Crystal record: Pd3PtSi8 (Pm-3m)

This crystal was derived from NiSi2 (Fm-3m) by replacing 75% of the Ni by Pd in an ordered pattern, then replacing Ni by Pt.

Method
Structure relaxed by r2SCAN in our DFT code. Relaxed separately: the hybrid HSE06 (our DFT code), PBEsol (our DFT code) and the machine-learned potential SevenNet-0.

Computing times, on virtual CPUs of a shared AMD EPYC server
Method | k-points | One run
r2SCAN (our DFT code) | 6×6×6 | 30 s on 1 CPU
r2SCAN (VASP) | 6×6×6 | not given
PBEsol (our DFT code) | 6×6×6 | 22 s on 1 CPU
r2SCAN (our DFT code, second run) | 6×6×6 | 50 s on 1 CPU
MS-B86bl (VASP) | 6×6×6 | not given
HSE06 (our DFT code) | 6×6×6 | 40 s on 6 CPUs
SevenNet-0 | n/a | under 1 s on 1 CPU
One run is the wall time to compute the 12-atom cell from scratch, at fixed geometry with those k-points, plus any analysis of its bands, orbitals and charges, which differs between methods.

HSE06 tends to make a metal's bands too wide and its moments too large, so a GGA is often nearer to measurement. The density of states is a broadened average over interpolated bands, and can be 20% or more from the value at the Fermi level itself.

Properties
Property | Method and value
Formation energy (eV/atom) | r2SCAN gives −0.211, HSE06 gives −0.289, PBEsol gives −0.335, SevenNet-0 gives −0.293
Volume per atom (Å³) | r2SCAN gives 16.01, HSE06 gives 15.88, PBEsol gives 15.88, SevenNet-0 gives 16.53
Bulk modulus (GPa) | PBEsol gives 148, SevenNet-0 gives 121
Density of states within 0.4 eV of E_F (states/eV per atom) | r2SCAN gives 0.27, HSE06 gives 0.25, PBEsol gives 0.32
Highest phonon at Γ (cm⁻¹) | r2SCAN gives 377, HSE06 gives 384, PBEsol gives 379, SevenNet-0 gives 236

It has no band gap in r2SCAN. It has none in HSE06 either.

Stability
At 0 K, r2SCAN finds no imaginary vibration at the zone centre.

Structure
data_Pd3PtSi8
_symmetry_space_group_name_H-M 'Pm-3m'
_symmetry_Int_Tables_number 221
_cell_length_a 5.77
_cell_length_b 5.77
_cell_length_c 5.77
_cell_angle_alpha 90
_cell_angle_beta 90
_cell_angle_gamma 90
loop_
_atom_site_label
_atom_site_fract_x
_atom_site_fract_y
_atom_site_fract_z
Si1 0.2491 0.2491 0.2491
Pd1 0 0 0.5
Pt1 0.5 0.5 0.5